Orthorhombic TaNbMo14 from first principles

TaNbMo14 was modelled from TiNbMo14 (Cmmm) by replacing Ti by Ta.

r2SCAN: meta-GGA DFT (VASP), gave the structure
PBEsol: plane-wave DFT (VASP), relaxed for itself
MACE-MPA-0: machine-learned potential, relaxed for itself
SG4: plane-wave DFT (VASP), at the r2SCAN geometry

Computing times, on virtual CPUs of a shared Intel Xeon server
Method | k-points | One run
r2SCAN (VASP) | 6×6×4 | not given
r2SCAN (GPAW) | 6×6×4 | 12 min on 8 CPUs
PBEsol (VASP) | 6×6×4 | not given
SG4 (VASP) | 6×6×4 | not given
MACE-MPA-0 | n/a | under 1 s on 1 CPU
One run is the wall time to compute the 16-atom cell from scratch, at fixed geometry with those k-points, plus any analysis of its bands, orbitals and charges, which differs between methods.

SG4 is a GGA for solids, built on the semiclassical atom's expansion to fourth order. The density of states is a broadened average over interpolated bands, and can be 20% or more from the value at the Fermi level itself.

Orthorhombic, Cmmm (No. 65), with a = 6.350 Å, b = 8.975 Å, c = 8.961 Å
Ta 2a (0, 0, 0)
Nb 2b (0, 1/2, 0)
Mo 2c (0, 1/2, 1/2), 2d (0, 0, 1/2), 4e (1/4, 1/4, 0), 4f (1/4, 1/4, 1/2), 8n (0, 0.249, 0.252), 8o (0.250, 0, 0.255)

Formation energy (eV/atom): r2SCAN gives −0.060, PBEsol gives −0.057, MACE-MPA-0 gives −0.053
Volume per atom (Å³): r2SCAN gives 15.96, PBEsol gives 15.61, MACE-MPA-0 gives 16.00
Bulk modulus (GPa): MACE-MPA-0 gives 305
Density of states within 0.4 eV of E_F (states/eV per atom): r2SCAN gives 0.53, PBEsol gives 0.58, SG4 gives 0.58

It has no band gap in r2SCAN, and the states at the Fermi level are mainly Mo d.

At 0 K, MACE-MPA-0 finds no imaginary vibration in a supercell of 64 atoms.